Monoclinic BiPTa2O4Se4 from first principles

This crystal was built from BiTaO2Se2 (Pm; itself made from NbO2 by substitution) by replacing 50% of the Bi by P in an ordered pattern.

The geometry is from PBEsol (VASP, 520 eV cutoff) under symmetry constraints. Single-point runs followed with the hybrid PBE0@PBE (GPAW). Values from the machine-learned potential MACE-MPA-0 follow a separate relaxation.

Computing times, on virtual CPUs of a shared server
Method | k-points | One run
PBEsol (VASP) | 5×5×5 | not given
PBE0@PBE (GPAW) | 3×3×3 | 5 min on 6 CPUs
MACE-MPA-0 | n/a | under 1 s on 1 CPU
One run is the wall time to compute the 12-atom cell from scratch, at fixed geometry with those k-points, plus any analysis of its bands, orbitals and charges, which differs between methods.

Spin-orbit coupling is left out of the properties listed below, though the crystal holds Bi. The formation energy's elemental references include orthorhombic P.

The crystal is monoclinic (Cm). Its primitive cell in POSCAR format:
BiPTa2O4Se4
1.0
-1.6377 3.4207 5.4871
-1.6377 -3.4207 5.4871
6.991 0 -1.6186
O Se Ta P Bi
4 4 2 1 1
Direct
0.2806 0.2939 0.8199
0.7939 0.7806 0.8199
0.7389 0.2389 0.1528
0.2329 0.7329 0.1601
0.2599 0.7599 0.765
0.7481 0.2481 0.741
0.2631 0.2534 0.2545
0.7534 0.7631 0.2545
0.9685 0.9588 0.008
0.4588 0.4685 0.008
0.5184 0.0184 0.4782
0.9835 0.4835 0.5381

Band gap (eV): PBEsol gives 1.45, PBE0@PBE gives 2.97
Formation energy (eV/atom): PBEsol gives −1.315, MACE-MPA-0 gives −1.340
Volume per atom (Å³): PBEsol gives 20.36, MACE-MPA-0 gives 22.02
Bulk modulus (GPa): MACE-MPA-0 gives 25

In PBEsol the gap is nearly direct in this ordered cell; the valence edge is mainly Se p.

At 0 K, MACE-MPA-0 finds no imaginary vibration in a supercell of 48 atoms. Its PBEsol energy of mixing from BiTaO2Se2 and PTaO2Se2 in the Pm structure is −19 meV/atom.